Computed properties of Cs2NaAsBr2Cl4 (I4/mmm)

Cs2NaAsBr2Cl4 was built from Cs2NaAsBr6 (Fm-3m) by replacing 66.7% of the Br by Cl in an ordered pattern.

How was it computed?
Our DFT code relaxed the cell in HSE06, with our DFT code's soft PAW datasets, plane waves to 420 eV, Gaussian smearing of 0.02 eV. A copy was also relaxed with r2SCAN (our DFT code) and the machine-learned potential MACE-MPA-0.

Computing times, on virtual CPUs of a shared AMD EPYC server
Method | k-points | One run
HSE06 (our DFT code) | 4×4×4 | 58 s on 2 CPUs
HSE06 (VASP) | 2×2×2 | not given
r2SCAN (our DFT code) | 4×4×4 | 29 s on 1 CPU
r2SCAN+D3(BJ) (GPAW) | 4×4×4 | not given
r2SCAN-L (VASP) | 4×4×4 | not given
DD-PBE0 (VASP) | 2×2×2 | not given
MACE-MPA-0 | n/a | under 1 s on 1 CPU
One run is the wall time to compute the 10-atom cell from scratch, at fixed geometry with those k-points, plus any analysis of its bands, orbitals and charges, which differs between methods. One run of DD-PBE0 (VASP) leaves out the run for its permittivity. Semilocal runs correct the energies, forces and stresses of HSE06 (VASP) for a coarse k-mesh, and a single run's time leaves them out.

The formation energy's elemental references include the Br2 molecule.

Where are the atoms?
The crystal is tetragonal, I4/mmm (No. 139), with a = 7.534 Å, c = 11.163 Å. Its sites are Na 2a (0, 0, 0); As 2b (0, 0, 1/2); Cl 8h (0.266, 0.266, 0); Br 4e (0, 0, 0.2627); Cs 4d (0, 1/2, 1/4).

What does the calculation predict?
Property | HSE06 | r2SCAN | MACE-MPA-0
Band gap (eV) | 3.60 | 3.07 | n/a
Formation energy (eV/atom) | −1.486 | −1.636 | −1.522
Volume per atom (Å³) | 31.68 | 30.98 | 32.42
Bulk modulus (GPa) | n/a | n/a | 16
Harmonic-mean electron mass (m_e) | n/a | 0.537 | n/a
Harmonic-mean hole mass (m_e) | n/a | 2.38 | n/a

In HSE06 the gap is indirect; the valence edge is mainly Br p, Cl p and As s; the conduction edge is mainly As p. LDA in the program VASP disagrees on the volume per atom, giving 28.20 Å³. The hybrid DD-PBE0 in the program VASP disagrees on the band gap, giving 4.66 eV.

What is known of its stability?
At 0 K, HSE06 finds no imaginary vibration at the zone centre, though PBEsol in the program GPAW finds a vibration that is very soft or unstable.